Relaxed structures: GaAl2N3

In GaAl2N3, a fraction x of the Al atoms was replaced by In. Every composition used one cell of 12 atoms with 4 of these sites, and the atoms and the lattice relaxed.

GaAl2N3 (Cc), relaxed in r2SCAN (VASP):
{"group": "Cc", "cell": {"a": 5.404, "b": 9.36, "c": 5.404, "beta": 109.47}, "sites": [["Al", "4a", 0.0001, 0.2513, 0.4998], ["Al", "4a", 0.4994, 0.083, 0.4999], ["Ga", "4a", 0.0001, 0.0846, 0.9999], ["N", "4a", 0.3689, 0.412, 0.1175], ["N", "4a", 0.3714, 0.2447, 0.6285], ["N", "4a", 0.3844, 0.083, 0.129]]}

GaAl2N3 (Cc), relaxed in PBEsol (VASP):
{"group": "Cc", "cell": {"a": 5.409, "b": 9.368, "c": 5.411, "beta": 109.5}, "sites": [["Al", "4a", 0.0006, 0.417, 0.0001], ["Al", "4a", 0.4999, 0.2488, 0.0002], ["Ga", "4a", 0, 0.0844, 0.0001], ["N", "4a", 0.1169, 0.4169, 0.3715], ["N", "4a", 0.1281, 0.2547, 0.8719], ["N", "4a", 0.1303, 0.0873, 0.3816]]}

Ga2Al3InN6 (P1), relaxed in r2SCAN (VASP):
12
Lattice="2.7641 -4.7957 0.0046 2.7641 4.7957 0.0059 -1.8364 0.0007 5.2089" pbc="T T T"
Ga 2.764 -4.028 0.008
Al 2.768 -0.755 0.011
Al 2.75 2.386 0.011
N 2.817 -0.625 1.893
N 0.11 0.671 1.945
N 2.627 2.35 1.888
In 1.852 -2.384 2.602
Al 1.853 0.807 2.604
Ga 1.847 3.975 2.608
N 1.806 0.814 4.526
N -0.89 -0.861 4.585
N 1.85 -2.346 4.729

GaAlInN3 (Cc), relaxed in r2SCAN (VASP):
{"group": "Cc", "cell": {"a": 5.656, "b": 9.811, "c": 5.656, "beta": 109.91}, "sites": [["Al", "4a", 0.4988, 0.0795, 0.5003], ["Ga", "4a", 0.4999, 0.4194, 0.5007], ["In", "4a", 0.4985, 0.2484, 0.0012], ["N", "4a", 0.3572, 0.4284, 0.1298], ["N", "4a", 0.3717, 0.0664, 0.1413], ["N", "4a", 0.3981, 0.2454, 0.6013]]}

Ga2AlIn3N6 (P1), relaxed in r2SCAN (VASP):
12
Lattice="2.8938 -5.0201 -0.0042 2.8931 5.0197 -0.0039 -1.9403 0.0003 5.4559" pbc="T T T"
In 2.896 -0.797 -0.002
In 2.903 2.509 0.002
N 0.121 0.701 2.003
N 2.927 -0.673 2.147
N 2.72 2.484 2.15
In 1.929 -2.544 2.713
Al 1.936 0.843 2.731
Ga 1.921 4.208 2.724
N 2.046 0.848 4.635
N -1.033 -0.732 4.68
N 1.837 -2.627 4.836
Ga 0.952 -4.221 5.439

Ga2AlIn3N6 (P1), relaxed in PBEsol (VASP):
12
Lattice="2.8884 -5.0113 -0.003 2.887 5.0104 -0.0025 -1.934 0.0006 5.444" pbc="T T T"
In 2.89 -0.797 0
In 2.898 2.505 0.004
N 0.116 0.7 1.995
N 2.925 -0.678 2.143
N 2.718 2.486 2.146
In 1.927 -2.539 2.708
Al 1.93 0.842 2.725
Ga 1.918 4.202 2.718
N 2.046 0.846 4.632
N -1.028 -0.73 4.669
N 1.837 -2.624 4.827
Ga 0.954 -4.214 5.43

GaIn2N3 (Cc), relaxed in r2SCAN (VASP):
{"group": "Cc", "cell": {"a": 5.912, "b": 10.288, "c": 5.889, "beta": 109.02}, "sites": [["Ga", "4a", 0.0012, 0.0797, 0.0021], ["In", "4a", 0.0005, 0.4159, 0.9999], ["In", "4a", 0.4994, 0.2552, 0], ["N", "4a", 0.3511, 0.0848, 0.1133], ["N", "4a", 0.3826, 0.2638, 0.6139], ["N", "4a", 0.3893, 0.4294, 0.1454]]}
